Relaxed structures: CdGePAs

Films of CdGePAs with (11-20) faces were cut to different thicknesses. Each has the bulk's composition, and bare surfaces. Indices refer to the conventional cell of the ordered crystal (R3m). The in-plane lattice was held at the bulk's, and all atoms relaxed.

The (11-20) surface of CdGePAs (R3m), 4.1 Å film, relaxed in PBEsol:
8
Lattice="7.1256 0.0006 0 -2.3257 6.6555 0 0 0 15.0354" pbc="T T F"
As 1.476 6.613 5.948
P -1.034 3.096 6.767
Ge 5.643 0.836 7.122
Cd 1.152 4.431 7.303
Cd 2.315 1.103 7.732
Ge 4.48 4.163 7.913
P -2.197 6.424 8.269
As 2.639 3.286 9.087

The (11-20) surface of CdGePAs (R3m), 6.1 Å film, relaxed in PBEsol:
12
Lattice="7.1256 0.0006 0 -2.3257 6.6555 0 0 0 17.0707" pbc="T T F"
As 3.729 0.176 6.06
P 5.895 3.195 6.557
Cd 1.021 4.375 6.823
Ge 5.689 0.946 7.116
Cd 2.717 0.607 8.535
As 2.558 3.206 8.535
Ge 4.848 3.968 8.535
P -2.178 6.45 8.535
Ge 5.689 0.946 9.955
Cd 1.021 4.375 10.248
P 5.895 3.195 10.513
As 3.729 0.176 11.011

The (11-20) surface of CdGePAs (R3m), 8.1 Å film, relaxed in PBEsol:
16
Lattice="7.1256 0.0006 0 -2.3257 6.6555 0 0 0 19.1061" pbc="T T F"
As 3.777 0.165 5.845
P 5.939 3.219 6.745
Cd 1.086 4.489 6.932
Ge 5.636 0.924 7.043
Cd 2.553 0.707 8.191
P 4.838 6.527 8.526
Ge 4.742 4.025 8.596
As 2.479 3.242 8.665
As 1.316 6.57 10.441
Ge 5.905 0.697 10.51
P 6.001 3.2 10.58
Cd 1.39 4.034 10.915
Ge 4.473 4.251 12.063
Cd 2.249 1.161 12.174
P 4.776 6.547 12.361
As 2.614 3.493 13.261

The (11-20) surface of CdGePAs (R3m), 10.2 Å film, relaxed in PBEsol:
20
Lattice="7.1256 0.0006 0 -2.3257 6.6555 0 0 0 21.1415" pbc="T T F"
As 3.794 0.274 5.91
P 5.918 3.221 6.738
Cd 0.991 4.549 6.797
Ge 5.702 0.938 7.09
Cd 2.575 0.709 8.287
As 2.446 3.268 8.437
Ge 4.714 3.986 8.616
P -2.267 6.488 8.615
As 3.645 0.024 10.571
Ge 5.937 0.727 10.571
P 5.946 3.229 10.571
Cd 1.264 4.07 10.571
Ge 4.714 3.986 12.525
P -2.267 6.488 12.526
As 2.446 3.268 12.705
Cd 2.575 0.709 12.854
Ge 5.702 0.938 14.052
Cd 0.991 4.549 14.344
P 5.918 3.221 14.403
As 3.794 0.274 15.231
